WSnPt2S8 (C2/m)

This crystal was built from TiSnPt2S8 (C2/m; itself made from SnS2 by substitution) by replacing Ti by W.

How was it computed?
We optimised the atoms and lattice with plane-wave r2SCAN in VASP, keeping the symmetry. For comparison we relaxed it with PBEsol (VASP) and the machine-learned potential PET-OMat-S.

Computing times, on virtual CPUs of a shared Intel Xeon server
Method | k-points | One run
r2SCAN (VASP) | 6×6×6 | not given
r2SCAN (GPAW) | 6×6×6 | 9.8 min on 8 CPUs
PBEsol (VASP) | 6×6×6 | not given
r2SCAN+SOC (VASP) | 6×6×6 | not given
HSE06 (VASP) | 3×3×3 | not given
PET-OMat-S | n/a | under 1 s on 1 CPU
One run is the wall time to compute the 12-atom cell from scratch, at fixed geometry with those k-points, plus any analysis of its bands, orbitals and charges, which differs between methods.

A machine-learned potential finds that this structure, once disturbed, distorts and gains at least 12 meV per atom. The formation energy's elemental references include the S8 molecule. The density of states is a broadened average over interpolated bands, and can be 20% or more from the value at the Fermi level itself.

Where are the atoms?
The crystal is monoclinic (C2/m). Its primitive cell in fractional coordinates:
a, b, c = 7.246, 7.246, 7.218 Å; α, β, γ = 121.44°, 121.44°, 59.13°
S 0.7678 0.2533 0.2437
S 0.2511 0.2511 0.723
S 0.2389 0.2389 0.2641
S 0.2533 0.7678 0.2437
S 0.2322 0.7467 0.7563
S 0.7489 0.7489 0.277
S 0.7611 0.7611 0.7359
S 0.7467 0.2322 0.7563
W 0 0 0
Sn 0 0 0.5
Pt 0.5 0 0.5
Pt 0 0.5 0.5

What does the calculation predict?
Formation energy (eV/atom): r2SCAN gives −0.415, PBEsol gives −0.372, PET-OMat-S gives −0.336
Volume per atom (Å³): r2SCAN gives 21.69, PBEsol gives 21.27, PET-OMat-S gives 22.23
Bulk modulus (GPa): PET-OMat-S gives 42
Density of states within 0.4 eV of E_F (states/eV per atom): r2SCAN gives 0.34, PBEsol gives 0.35

It has no band gap in r2SCAN, and the states at the Fermi level are mainly W d and S p.

What is known of its stability?
At 0 K, PET-OMat-S finds it unstable, with imaginary vibration at the zone centre (down to 57i cm⁻¹).